Relaxed structures: Ga2NP

A uniaxial stress strained Ga2NP along [0001]. Positive strain is tensile. Indices refer to the conventional cell of the ordered crystal (P3m1). The atoms and the rest of the lattice relaxed, so that the only stress is the imposed one.

Ga2NP (P3m1), relaxed in LDA (CP2K):
{"group": "P3m1", "cell": {"a": 3.483, "c": 5.811}, "sites": [["Ga", "1a", 0, 0, 0.5301], ["Ga", "1b", "1/3", "2/3", 0.9588], ["N", "1b", "1/3", "2/3", 0.6233], ["P", "1a", 0, 0, 0.1277]]}

Ga2NP (P3m1), -1.2% uniaxial strain along [0001], relaxed in r2SCAN (our DFT code):
{"group": "P3m1", "cell": {"a": 3.523, "c": 5.766}, "sites": [["Ga", "1a", 0, 0, 0.5308], ["Ga", "1b", "1/3", "2/3", 0.9604], ["N", "1b", "1/3", "2/3", 0.6228], ["P", "1a", 0, 0, 0.126]]}

Ga2NP (P3m1), -1.2% uniaxial strain along [0001], relaxed in PBEsol (our DFT code):
{"group": "P3m1", "cell": {"a": 3.513, "c": 5.772}, "sites": [["Ga", "1a", 0, 0, 0.5318], ["Ga", "1b", "1/3", "2/3", 0.9592], ["N", "1b", "1/3", "2/3", 0.622], ["P", "1a", 0, 0, 0.1271]]}

Ga2NP (P3m1), +1.2% uniaxial strain along [0001], relaxed in r2SCAN (our DFT code):
{"group": "P3m1", "cell": {"a": 3.506, "c": 5.906}, "sites": [["Ga", "1a", 0, 0, 0.5292], ["Ga", "1b", "1/3", "2/3", 0.9585], ["N", "1b", "1/3", "2/3", 0.6252], ["P", "1a", 0, 0, 0.1271]]}

Ga2NP (P3m1), +1.2% uniaxial strain along [0001], relaxed in PBEsol (our DFT code):
{"group": "P3m1", "cell": {"a": 3.493, "c": 5.912}, "sites": [["Ga", "1a", 0, 0, 0.5305], ["Ga", "1b", "1/3", "2/3", 0.9566], ["N", "1b", "1/3", "2/3", 0.6244], ["P", "1a", 0, 0, 0.1285]]}

Ga2NP (P3m1), +2.4% uniaxial strain along [0001], relaxed in r2SCAN (our DFT code):
{"group": "P3m1", "cell": {"a": 3.498, "c": 5.976}, "sites": [["Ga", "1a", 0, 0, 0.5288], ["Ga", "1b", "1/3", "2/3", 0.9575], ["N", "1b", "1/3", "2/3", 0.6262], ["P", "1a", 0, 0, 0.1275]]}

Ga2NP (P3m1), +2.4% uniaxial strain along [0001], relaxed in PBEsol (our DFT code):
{"group": "P3m1", "cell": {"a": 3.484, "c": 5.983}, "sites": [["Ga", "1a", 0, 0, 0.5302], ["Ga", "1b", "1/3", "2/3", 0.9554], ["N", "1b", "1/3", "2/3", 0.6255], ["P", "1a", 0, 0, 0.1289]]}

Ga2NP (P3m1), +2.4% uniaxial strain along [0001], relaxed in LDA (CP2K):
{"group": "P3m1", "cell": {"a": 3.465, "c": 5.949}, "sites": [["Ga", "1a", 0, 0, 0.5293], ["Ga", "1b", "1/3", "2/3", 0.9564], ["N", "1b", "1/3", "2/3", 0.6255], ["P", "1a", 0, 0, 0.1288]]}

Ga2NP (P3m1), +2.4% uniaxial strain along [0001], other dimensions held, relaxed in r2SCAN (our DFT code):
{"group": "P3m1", "cell": {"a": 3.515, "c": 5.976}, "sites": [["Ga", "1a", 0, 0, 0.5289], ["Ga", "1b", "1/3", "2/3", 0.958], ["N", "1b", "1/3", "2/3", 0.6263], ["P", "1a", 0, 0, 0.1268]]}

Ga2NP (P3m1), +2.4% uniaxial strain along [0001], other dimensions held, relaxed in PBEsol (our DFT code):
{"group": "P3m1", "cell": {"a": 3.503, "c": 5.983}, "sites": [["Ga", "1a", 0, 0, 0.5303], ["Ga", "1b", "1/3", "2/3", 0.956], ["N", "1b", "1/3", "2/3", 0.6255], ["P", "1a", 0, 0, 0.1282]]}
